Relaxed structures: TiCoGa5

A uniaxial stress strained TiCoGa5 along [001]. Positive strain is tensile. Indices refer to the conventional cell of the ordered crystal (P4/mmm). The atoms and the rest of the lattice relaxed, so that the only stress is the imposed one.

TiCoGa5 (P4/mmm), relaxed in rev-vdW-DF2 (CP2K):
{"group": "P4/mmm", "cell": {"a": 4.064, "c": 6.495}, "sites": [["Co", "1b", 0, 0, 0.5], ["Ga", "1c", 0.5, 0.5, 0], ["Ga", "4i", 0, 0.5, 0.2967], ["Ti", "1a", 0, 0, 0]]}

TiCoGa5 (P4/mmm), -2% uniaxial strain along [001], relaxed in PBE (VASP):
{"group": "P4/mmm", "cell": {"a": 4.106, "c": 6.374}, "sites": [["Co", "1b", 0, 0, 0.5], ["Ga", "1c", 0.5, 0.5, 0], ["Ga", "4i", 0, 0.5, 0.2959], ["Ti", "1a", 0, 0, 0]]}

TiCoGa5 (P4/mmm), -2% uniaxial strain along [001], relaxed in rev-vdW-DF2 (CP2K):
{"group": "P4/mmm", "cell": {"a": 4.091, "c": 6.365}, "sites": [["Co", "1b", 0, 0, 0.5], ["Ga", "1c", 0.5, 0.5, 0], ["Ga", "4i", 0, 0.5, 0.2953], ["Ti", "1a", 0, 0, 0]]}

TiCoGa5 (P4/mmm), -1% uniaxial strain along [001], relaxed in PBE (VASP):
{"group": "P4/mmm", "cell": {"a": 4.092, "c": 6.439}, "sites": [["Co", "1b", 0, 0, 0.5], ["Ga", "1c", 0.5, 0.5, 0], ["Ga", "4i", 0, 0.5, 0.2964], ["Ti", "1a", 0, 0, 0]]}

TiCoGa5 (P4/mmm), -1% uniaxial strain along [001], relaxed in rev-vdW-DF2 (CP2K):
{"group": "P4/mmm", "cell": {"a": 4.077, "c": 6.43}, "sites": [["Co", "1b", 0, 0, 0.5], ["Ga", "1c", 0.5, 0.5, 0], ["Ga", "4i", 0, 0.5, 0.2959], ["Ti", "1a", 0, 0, 0]]}

TiCoGa5 (P4/mmm), +1% uniaxial strain along [001], relaxed in PBE (VASP):
{"group": "P4/mmm", "cell": {"a": 4.066, "c": 6.569}, "sites": [["Co", "1b", 0, 0, 0.5], ["Ga", "1c", 0.5, 0.5, 0], ["Ga", "4i", 0, 0.5, 0.2971], ["Ti", "1a", 0, 0, 0]]}

TiCoGa5 (P4/mmm), +1% uniaxial strain along [001], relaxed in rev-vdW-DF2 (CP2K):
{"group": "P4/mmm", "cell": {"a": 4.051, "c": 6.56}, "sites": [["Co", "1b", 0, 0, 0.5], ["Ga", "1c", 0.5, 0.5, 0], ["Ga", "4i", 0, 0.5, 0.2967], ["Ti", "1a", 0, 0, 0]]}

TiCoGa5 (P4/mmm), +2% uniaxial strain along [001], relaxed in PBE (VASP):
{"group": "P4/mmm", "cell": {"a": 4.054, "c": 6.634}, "sites": [["Co", "1b", 0, 0, 0.5], ["Ga", "1c", 0.5, 0.5, 0], ["Ga", "4i", 0, 0.5, 0.2974], ["Ti", "1a", 0, 0, 0]]}

TiCoGa5 (P4/mmm), +2% uniaxial strain along [001], relaxed in rev-vdW-DF2 (CP2K):
{"group": "P4/mmm", "cell": {"a": 4.038, "c": 6.625}, "sites": [["Co", "1b", 0, 0, 0.5], ["Ga", "1c", 0.5, 0.5, 0], ["Ga", "4i", 0, 0.5, 0.2969], ["Ti", "1a", 0, 0, 0]]}

TiCoGa5 (P4/mmm), +2% uniaxial strain along [001], other dimensions held, relaxed in PBE (VASP):
{"group": "P4/mmm", "cell": {"a": 4.079, "c": 6.634}, "sites": [["Co", "1b", 0, 0, 0.5], ["Ga", "1c", 0.5, 0.5, 0], ["Ga", "4i", 0, 0.5, 0.2976], ["Ti", "1a", 0, 0, 0]]}

TiCoGa5 (P4/mmm), +2% uniaxial strain along [001], other dimensions held, relaxed in rev-vdW-DF2 (CP2K):
{"group": "P4/mmm", "cell": {"a": 4.064, "c": 6.625}, "sites": [["Co", "1b", 0, 0, 0.5], ["Ga", "1c", 0.5, 0.5, 0], ["Ga", "4i", 0, 0.5, 0.2971], ["Ti", "1a", 0, 0, 0]]}
